Relaxed structures: TiWC

Biaxial strain was applied to TiWC in the (10-10) plane. Positive strain is tensile. The atoms and the rest of the lattice relaxed, so that the only stress is the imposed one.

TiWC (P3m1), -2% biaxial strain in the (10-10) plane, relaxed in r2SCAN (VASP):
{"group": "Cm", "cell": {"a": 5.277, "b": 2.941, "c": 4.724, "beta": 90.89}, "sites": [["C", "2a", 0.001, 0, 0.9977], ["Ti", "2a", 0.1645, 0.5, 0.7452], ["W", "2a", 0.3345, 0, 0.2571]]}

TiWC (P3m1), -2% biaxial strain in the (10-10) plane, relaxed in PBEsol (VASP):
{"group": "Cm", "cell": {"a": 5.248, "b": 2.924, "c": 4.696, "beta": 91.06}, "sites": [["C", "2a", 0.0009, 0, 0.997], ["Ti", "2a", 0.1642, 0.5, 0.7463], ["W", "2a", 0.3349, 0, 0.2567]]}

TiWC (P3m1), -1% biaxial strain in the (10-10) plane, relaxed in r2SCAN (VASP):
{"group": "Cm", "cell": {"a": 5.236, "b": 2.971, "c": 4.772, "beta": 90.44}, "sites": [["C", "2a", 0.0005, 0, 0.9978], ["Ti", "2a", 0.1656, 0.5, 0.746], ["W", "2a", 0.3339, 0, 0.2562]]}

TiWC (P3m1), -1% biaxial strain in the (10-10) plane, relaxed in PBEsol (VASP):
{"group": "Cm", "cell": {"a": 5.206, "b": 2.953, "c": 4.744, "beta": 90.52}, "sites": [["C", "2a", 0.0005, 0, 0.9972], ["Ti", "2a", 0.1655, 0.5, 0.7471], ["W", "2a", 0.334, 0, 0.2558]]}

TiWC (P3m1), +1% biaxial strain in the (10-10) plane, relaxed in r2SCAN (VASP):
{"group": "Cm", "cell": {"a": 5.161, "b": 3.031, "c": 4.869, "beta": 90.4}, "sites": [["C", "2a", 0.0004, 0, 0.9982], ["Ti", "2a", 0.3325, 0, 0.7476], ["W", "2a", 0.1671, 0.5, 0.2541]]}

TiWC (P3m1), +1% biaxial strain in the (10-10) plane, relaxed in PBEsol (VASP):
{"group": "Cm", "cell": {"a": 5.13, "b": 3.013, "c": 4.84, "beta": 90.52}, "sites": [["C", "2a", 0.0005, 0, 0.9977], ["Ti", "2a", 0.3322, 0, 0.7487], ["W", "2a", 0.1674, 0.5, 0.2536]]}

TiWC (P3m1), +2% biaxial strain in the (10-10) plane, relaxed in r2SCAN (VASP):
{"group": "Cm", "cell": {"a": 5.126, "b": 3.061, "c": 4.917, "beta": 90.78}, "sites": [["C", "2a", 0.0008, 0, 0.9985], ["Ti", "2a", 0.3317, 0, 0.7485], ["W", "2a", 0.1675, 0.5, 0.253]]}

TiWC (P3m1), +2% biaxial strain in the (10-10) plane, relaxed in PBEsol (VASP):
{"group": "Cm", "cell": {"a": 5.092, "b": 3.043, "c": 4.888, "beta": 91.1}, "sites": [["C", "2a", 0.0008, 0, 0.998], ["Ti", "2a", 0.3309, 0, 0.7497], ["W", "2a", 0.1683, 0.5, 0.2524]]}

TiWC (P3m1), +2% biaxial strain in the (10-10) plane, relaxed in PBE (CP2K):
{"group": "Cm", "cell": {"a": 5.129, "b": 3.062, "c": 4.923, "beta": 90.89}, "sites": [["C", "2a", 0.0008, 0, 0.9991], ["Ti", "2a", 0.3314, 0, 0.75], ["W", "2a", 0.1678, 0.5, 0.251]]}

TiWC (P3m1), +2% biaxial strain in the (10-10) plane, other dimensions held, relaxed in r2SCAN (VASP):
{"group": "Cm", "cell": {"a": 5.197, "b": 3.061, "c": 4.917, "beta": 90.0}, "sites": [["C", "2a", 0.0006, 0, 0.9989], ["Ti", "2a", 0.3336, 0, 0.7491], ["W", "2a", 0.1659, 0.5, 0.252]]}

TiWC (P3m1), +2% biaxial strain in the (10-10) plane, other dimensions held, relaxed in PBEsol (VASP):
{"group": "Cm", "cell": {"a": 5.167, "b": 3.043, "c": 4.888, "beta": 90.0}, "sites": [["C", "2a", 0.0006, 0, 0.9983], ["Ti", "2a", 0.3338, 0, 0.7504], ["W", "2a", 0.1656, 0.5, 0.2513]]}
